Relaxed structures: TiSi

Biaxial strain was applied to TiSi in the (001) plane. Positive strain is tensile. The atoms and the rest of the lattice relaxed, so that the only stress is the imposed one.

TiSi (Pnma), -0.75% biaxial strain in the (001) plane, relaxed in PBE (VASP):
{"group": "Pnma", "cell": {"a": 6.485, "b": 3.619, "c": 5.025}, "sites": [["Si", "4c", 0.0446, 0.25, 0.6453], ["Ti", "4c", 0.1748, 0.25, 0.1278]]}

TiSi (Pnma), -1.5% biaxial strain in the (001) plane, relaxed in PBE (VASP):
{"group": "Pnma", "cell": {"a": 6.436, "b": 3.592, "c": 5.045}, "sites": [["Si", "4c", 0.0451, 0.25, 0.6447], ["Ti", "4c", 0.1734, 0.25, 0.1267]]}

TiSi (Pnma), -2.25% biaxial strain in the (001) plane, relaxed in PBE (VASP):
{"group": "Pnma", "cell": {"a": 6.387, "b": 3.565, "c": 5.065}, "sites": [["Si", "4c", 0.0456, 0.25, 0.6442], ["Ti", "4c", 0.172, 0.25, 0.1256]]}

TiSi (Pnma), -2.25% biaxial strain in the (001) plane, other dimensions held, relaxed in PBE (VASP):
{"group": "Pnma", "cell": {"a": 6.387, "b": 3.565, "c": 5.006}, "sites": [["Si", "4c", 0.0452, 0.25, 0.6449], ["Ti", "4c", 0.1733, 0.25, 0.1267]]}
